Relaxed structures: Cu2GeSe3

One point defect at a time was put into Cu2GeSe3: Cu vacancy (site 1 of 2); Cu-on-Ge antisite; Se vacancy (site 3 of 3). The perfect cell has 36 atoms. Its lattice was held, and the atoms relaxed.

A neutral Cu vacancy (site 1 of 2) in Cu2GeSe3 (Cc), 36-atom cell, relaxed in r2SCAN:
35
Lattice="-1.1933 -5.9102 -6.4403 -1.1933 5.9102 -6.4403 8.9828 0 -6.5106" pbc="T T T"
Cu 5.508 -0.997 -16.159
Se 4.53 1.019 -15.311
Cu 4.49 -2.983 -12.902
Cu 4.411 1.009 -12.911
Ge 1.145 -1.027 -12.782
Se 6.742 -2.956 -12.082
Se 3.418 -1 -12.07
Se 6.709 1.006 -12.091
Se 6.806 4.905 -12.118
Se -0.083 0.996 -12.034
Se 3.322 2.961 -12.046
Cu 6.862 -2.937 -9.677
Cu 3.327 -0.996 -9.672
Cu -0.035 -3.003 -9.624
Ge 6.86 1.053 -9.575
Cu 3.337 3.025 -9.639
Ge 3.429 -4.899 -9.521
Ge 0.001 1.038 -9.517
Se 5.625 -0.998 -8.859
Se 2.296 1 -8.853
Se -1.053 3.013 -8.858
Se 5.61 2.96 -8.853
Se 2.24 -2.952 -8.821
Se -1.184 -1.031 -8.818
Se 2.165 4.955 -8.797
Cu -1.183 -4.903 -6.501
Cu 2.175 0.947 -6.452
Cu -1.093 2.924 -6.479
Cu 2.244 -2.924 -6.429
Ge 5.716 -1.031 -6.355
Ge -1.033 -1.032 -6.312
Se 4.494 0.995 -5.603
Se 1.154 2.951 -5.592
Se 1.165 -0.999 -5.54
Se 0.122 0.897 -2.442

A neutral Cu vacancy (site 1 of 2) in Cu2GeSe3 (Cc), 36-atom cell, relaxed in PBE:
35
Lattice="-1.1977 -5.9747 -6.5243 -1.1977 5.9747 -6.5243 9.1039 0 -6.6118" pbc="T T T"
Cu 5.594 -0.997 -16.386
Se 4.621 1.035 -15.511
Cu 4.575 -3.017 -13.077
Cu 4.478 1.01 -13.089
Ge 1.178 -1.042 -12.959
Se 6.807 1.028 -12.274
Se 6.923 4.953 -12.283
Se 6.843 -3.006 -12.242
Se 3.493 -1.016 -12.226
Se -0.071 1.02 -12.208
Se 3.378 2.974 -12.2
Cu 6.969 -2.971 -9.811
Cu 3.375 -0.998 -9.807
Cu 3.403 3.062 -9.768
Ge 3.483 -4.946 -9.662
Cu -0.019 -3.037 -9.749
Ge 0.014 1.053 -9.651
Ge 6.955 1.068 -9.719
Se -1.192 -1.052 -8.951
Se 5.705 -1.02 -9.001
Se 2.351 1.019 -8.968
Se 5.693 3.012 -8.968
Se -1.056 3.059 -8.962
Se 2.275 -2.965 -8.933
Se 2.206 5.001 -8.928
Cu -1.197 -4.965 -6.586
Cu -1.089 2.953 -6.56
Cu 2.29 -2.955 -6.517
Ge 5.795 -1.046 -6.455
Cu 2.204 0.948 -6.546
Ge -1.039 -1.047 -6.406
Se 4.552 1.017 -5.699
Se 1.174 2.965 -5.66
Se 1.2 -1.015 -5.62
Se 0.134 0.913 -2.465

A neutral Cu-on-Ge antisite in Cu2GeSe3 (Cc), 36-atom cell, relaxed in r2SCAN:
36
Lattice="-1.1933 -5.9102 -6.4403 -1.1933 5.9102 -6.4403 8.9828 0 -6.5106" pbc="T T T"
Cu 5.561 -1.004 -16.096
Se 4.535 1.016 -15.307
Cu 4.493 -2.981 -12.894
Cu 4.419 0.992 -12.912
Ge 1.076 -0.965 -12.766
Se 6.741 -2.961 -12.059
Se 3.379 -0.998 -12.083
Se 6.723 1.011 -12.121
Se 6.801 4.932 -12.07
Se -0.077 1.002 -12.003
Se 3.321 2.94 -12.038
Cu 6.846 -2.903 -9.666
Cu 3.313 -0.931 -9.671
Cu -0.023 -2.936 -9.635
Cu 0.024 0.991 -9.581
Ge 6.822 1.024 -9.618
Cu 3.378 2.907 -9.632
Ge 3.433 -4.883 -9.538
Se 2.247 -2.928 -8.845
Se -1.142 -0.973 -8.82
Se 5.606 -1.002 -8.847
Se 2.259 1.003 -8.837
Se -1.11 2.908 -8.814
Se 5.637 2.954 -8.844
Se 2.206 4.881 -8.842
Cu 2.257 -2.994 -6.453
Cu 2.226 0.997 -6.491
Cu -1.1 2.996 -6.469
Cu -1.14 -4.907 -6.423
Ge -1.075 -1.048 -6.404
Ge 5.715 -1.042 -6.33
Se 1.188 -1.007 -5.62
Se 4.496 1.002 -5.602
Se 1.139 2.954 -5.601
Cu 1.065 -1.04 -3.206
Se 0.109 0.992 -2.381

A neutral Cu-on-Ge antisite in Cu2GeSe3 (Cc), 36-atom cell, relaxed in PBE:
36
Lattice="-1.1977 -5.9747 -6.5243 -1.1977 5.9747 -6.5243 9.1039 0 -6.6118" pbc="T T T"
Cu 5.649 -1.006 -16.324
Se 4.63 1.033 -15.509
Cu 4.575 -3.012 -13.072
Cu 4.488 0.996 -13.093
Ge 1.11 -0.981 -12.939
Se 6.82 1.036 -12.312
Se 6.843 -3.008 -12.229
Se 3.455 -1.011 -12.237
Se -0.062 1.025 -12.154
Se 3.377 2.951 -12.191
Se 6.921 4.98 -12.235
Cu -0.004 -2.972 -9.764
Cu 6.948 -2.935 -9.811
Cu 3.366 -0.937 -9.803
Ge 6.919 1.044 -9.763
Cu 3.433 2.939 -9.762
Ge 3.487 -4.931 -9.676
Cu 0.037 1.004 -9.711
Se 2.281 -2.94 -8.952
Se -1.141 -0.985 -8.962
Se 5.686 -1.022 -8.99
Se 2.298 1.014 -8.954
Se 5.713 3.01 -8.96
Se 2.237 4.923 -8.969
Se -1.109 2.943 -8.931
Cu 2.261 0.999 -6.579
Cu -1.099 3.026 -6.556
Cu -1.144 -4.967 -6.502
Cu 2.3 -3.03 -6.537
Ge -1.08 -1.057 -6.499
Ge 5.794 -1.058 -6.431
Se 1.224 -1.022 -5.688
Se 4.556 1.024 -5.698
Se 1.157 2.967 -5.67
Cu 1.078 -1.045 -3.25
Se 0.128 1.006 -2.399

A neutral Se vacancy (site 3 of 3) in Cu2GeSe3 (Cc), 36-atom cell, relaxed in r2SCAN:
35
Lattice="-1.1933 -5.9102 -6.4403 -1.1933 5.9102 -6.4403 8.9828 0 -6.5106" pbc="T T T"
Cu 5.469 -1.023 -16.148
Se 4.502 1.008 -15.326
Cu 4.447 1.056 -12.937
Cu 4.477 -2.897 -12.823
Ge 1.073 -0.98 -12.751
Se 6.742 -2.952 -12.099
Se 3.372 -0.911 -12.096
Se 6.704 1.023 -12.119
Se 3.285 2.961 -12.074
Se 6.77 4.897 -12.109
Se -0.14 0.961 -11.962
Cu 3.551 -1.435 -9.841
Cu 3.643 3.424 -9.813
Cu 6.798 -2.953 -9.716
Cu -0.101 -2.907 -9.658
Ge 6.814 1.024 -9.623
Ge 3.407 -4.877 -9.527
Ge 0.421 1.006 -9.395
Se -1.114 2.851 -8.899
Se 2.152 -2.985 -8.808
Se 5.624 -1.016 -8.848
Se -1.214 -0.939 -8.845
Se 5.637 2.92 -8.778
Se 2.143 4.926 -8.829
Cu -1.157 2.949 -6.534
Cu -1.196 -4.933 -6.448
Cu 2.221 -3.066 -6.421
Ge -1.117 -1.03 -6.404
Ge 5.697 -1.026 -6.347
Cu 2.215 1.001 -5.91
Se 1.163 -1.044 -5.689
Se 4.531 1.04 -5.59
Se 1.071 2.99 -5.622
Cu 1.054 -1.046 -3.275
Se 0.085 0.975 -2.408

A neutral Se vacancy (site 3 of 3) in Cu2GeSe3 (Cc), 36-atom cell, relaxed in PBE:
35
Lattice="-1.1977 -5.9747 -6.5243 -1.1977 5.9747 -6.5243 9.1039 0 -6.6118" pbc="T T T"
Cu 5.552 -1.022 -16.381
Se 4.6 1.026 -15.528
Cu 7.895 -4.994 -13.147
Cu 4.521 1.059 -13.118
Cu 4.559 -2.931 -13.01
Ge 1.11 -0.999 -12.926
Se 6.842 -3.002 -12.27
Se 3.456 -0.928 -12.259
Se 6.804 1.049 -12.306
Se 6.89 4.946 -12.276
Se 3.349 2.975 -12.231
Se -0.131 0.982 -12.134
Cu 3.61 -1.471 -9.987
Cu 3.714 3.483 -9.96
Cu 6.893 -2.982 -9.866
Cu -0.076 -2.938 -9.783
Ge 6.91 1.042 -9.769
Ge 3.465 -4.926 -9.662
Ge 0.408 1.01 -9.539
Se -1.225 -0.962 -8.978
Se 5.704 -1.034 -8.989
Se -1.128 2.896 -9.01
Se 2.178 4.972 -8.961
Se 2.19 -3.001 -8.911
Se 5.721 2.977 -8.901
Cu -1.149 2.98 -6.622
Cu 2.271 -3.095 -6.501
Ge -1.121 -1.04 -6.491
Ge 5.777 -1.039 -6.446
Cu 2.252 1 -5.961
Se 1.197 -1.066 -5.741
Se 4.593 1.064 -5.676
Se 1.087 3.005 -5.681
Cu 1.058 -1.049 -3.311
Se 0.099 0.994 -2.43
